Relaxed structures: TiVRhGa

In TiVRhGa, a fraction x of the V atoms was replaced by W. Every composition used one cell of 12 atoms with 3 of these sites, and the atoms and the lattice relaxed.

TiVRhGa (F-43m), spin-polarized, relaxed in r2SCAN+D3(BJ):
{"group": "F-43m", "cell": {"a": 6.096}, "sites": [["Ga", "4a", 0, 0, 0], ["Rh", "4d", 0.25, 0.25, 0.75], ["Ti", "4b", 0, 0, 0.5], ["V", "4c", 0.25, 0.25, 0.25]]}

TiVRhGa (F-43m), spin-polarized, relaxed in HSE06:
{"group": "F-43m", "cell": {"a": 6.123}, "sites": [["Ga", "4a", 0, 0, 0], ["Rh", "4c", 0.25, 0.25, 0.25], ["Ti", "4b", 0, 0, 0.5], ["V", "4d", 0.25, 0.25, 0.75]]}

Ti3V2WRh3Ga3 (Imm2), spin-polarized, relaxed in PBEsol:
{"group": "Imm2", "cell": {"a": 4.329, "b": 12.97, "c": 6.112}, "sites": [["Ga", "2a", 0, 0, 0.5009], ["Ga", "4d", 0, 0.334, 0.5], ["Rh", "2b", 0, 0.5, 0.7528], ["Rh", "4d", 0, 0.1673, 0.7482], ["Ti", "2a", 0, 0, 0.9999], ["Ti", "4d", 0, 0.3333, 0.9996], ["V", "4d", 0, 0.1675, 0.2503], ["W", "2b", 0, 0.5, 0.2502]]}

Ti3V2WRh3Ga3 (Imm2), spin-polarized, relaxed in r2SCAN+D3(BJ):
{"group": "Imm2", "cell": {"a": 4.338, "b": 13.0, "c": 6.109}, "sites": [["Ga", "2a", 0, 0, 0.498], ["Ga", "4d", 0, 0.3341, 0.5006], ["Rh", "2b", 0, 0.5, 0.2472], ["Rh", "4d", 0, 0.1677, 0.2522], ["Ti", "2a", 0, 0, 0.0005], ["Ti", "4d", 0, 0.333, 0.9997], ["V", "4d", 0, 0.1671, 0.7496], ["W", "2b", 0, 0.5, 0.7501]]}

Ti3V2WRh3Ga3 (Imm2), spin-polarized, relaxed in HSE06:
{"group": "Imm2", "cell": {"a": 4.353, "b": 13.096, "c": 6.127}, "sites": [["Ga", "2a", 0, 0, 0.4974], ["Ga", "4d", 0, 0.3347, 0.5007], ["Rh", "2b", 0, 0.5, 0.2459], ["Rh", "4d", 0, 0.1684, 0.253], ["Ti", "2a", 0, 0, 0.0025], ["Ti", "4d", 0, 0.3322, 0.9982], ["V", "4d", 0, 0.167, 0.7488], ["W", "2b", 0, 0.5, 0.7528]]}

Ti3V2WRh3Ga3 (Imm2), spin-polarized, relaxed in HISS:
{"group": "Imm2", "cell": {"a": 4.34, "b": 13.074, "c": 6.103}, "sites": [["Ga", "2a", 0, 0, 0.4972], ["Ga", "4d", 0, 0.3344, 0.501], ["Rh", "2b", 0, 0.5, 0.2473], ["Rh", "4d", 0, 0.1686, 0.2532], ["Ti", "2a", 0, 0, 0.0013], ["Ti", "4d", 0, 0.3322, 0.9979], ["V", "4d", 0, 0.1671, 0.7488], ["W", "2b", 0, 0.5, 0.7522]]}

Ti3VW2Rh3Ga3 (Imm2), spin-polarized, not the ground state, relaxed in PBEsol:
{"group": "Imm2", "cell": {"a": 4.342, "b": 13.025, "c": 6.127}, "sites": [["Ga", "2a", 0, 0, 0.4991], ["Ga", "4d", 0, 0.3322, 0.5005], ["Rh", "2b", 0, 0.5, 0.7473], ["Rh", "4d", 0, 0.1671, 0.7508], ["Ti", "2a", 0, 0, 0.0017], ["Ti", "4d", 0, 0.3347, 0.9993], ["V", "2b", 0, 0.5, 0.2523], ["W", "4d", 0, 0.1667, 0.2492]]}

Ti3VW2Rh3Ga3 (Imm2), spin-polarized, not the ground state, relaxed in HSE06:
{"group": "Imm2", "cell": {"a": 4.387, "b": 13.207, "c": 6.095}, "sites": [["Ga", "2a", 0, 0, 0.4975], ["Ga", "4d", 0, 0.3323, 0.5018], ["Rh", "2b", 0, 0.5, 0.7471], ["Rh", "4d", 0, 0.1654, 0.7494], ["Ti", "2a", 0, 0, 0.0071], ["Ti", "4d", 0, 0.3354, 0.9981], ["V", "2b", 0, 0.5, 0.252], ["W", "4d", 0, 0.1669, 0.2489]]}

Ti3VW2Rh3Ga3 (Imm2), spin-polarized, not the ground state, relaxed in HISS:
{"group": "Imm2", "cell": {"a": 4.367, "b": 13.19, "c": 6.086}, "sites": [["Ga", "2a", 0, 0, 0.5025], ["Ga", "4d", 0, 0.332, 0.4982], ["Rh", "2b", 0, 0.5, 0.255], ["Rh", "4d", 0, 0.1649, 0.2502], ["Ti", "2a", 0, 0, 0.994], ["Ti", "4d", 0, 0.335, 0.0014], ["V", "2b", 0, 0.5, 0.748], ["W", "4d", 0, 0.1665, 0.7505]]}

TiWRhGa (Imm2), relaxed in r2SCAN:
{"group": "Imm2", "cell": {"a": 4.372, "b": 4.375, "c": 6.178}, "sites": [["Ga", "2a", 0, 0, 0.4999], ["Rh", "2b", 0, 0.5, 0.7502], ["Ti", "2a", 0, 0, 0.0001], ["W", "2b", 0, 0.5, 0.2499]]}

TiWRhGa (Imm2), relaxed in PBEsol:
{"group": "Imm2", "cell": {"a": 4.349, "b": 4.353, "c": 6.143}, "sites": [["Ga", "2a", 0, 0, 0.4998], ["Rh", "2b", 0, 0.5, 0.7501], ["Ti", "2a", 0, 0, 0.0002], ["W", "2b", 0, 0.5, 0.2498]]}

TiWRhGa (Imm2), relaxed in r2SCAN+D3(BJ):
{"group": "Imm2", "cell": {"a": 4.35, "b": 4.353, "c": 6.148}, "sites": [["Ga", "2a", 0, 0, 0.4999], ["Rh", "2b", 0, 0.5, 0.7501], ["Ti", "2a", 0, 0, 0], ["W", "2b", 0, 0.5, 0.2499]]}

TiWRhGa (Imm2), relaxed in HSE06:
{"group": "Imm2", "cell": {"a": 4.365, "b": 4.366, "c": 6.173}, "sites": [["Ga", "2a", 0, 0, 0.5], ["Rh", "2b", 0, 0.5, 0.7503], ["Ti", "2a", 0, 0, 0.9998], ["W", "2b", 0, 0.5, 0.2499]]}

TiWRhGa (Imm2), relaxed in HISS:
{"group": "Imm2", "cell": {"a": 4.347, "b": 4.349, "c": 6.16}, "sites": [["Ga", "2a", 0, 0, 0.5001], ["Rh", "2b", 0, 0.5, 0.2502], ["Ti", "2a", 0, 0, 0.9996], ["W", "2b", 0, 0.5, 0.7501]]}
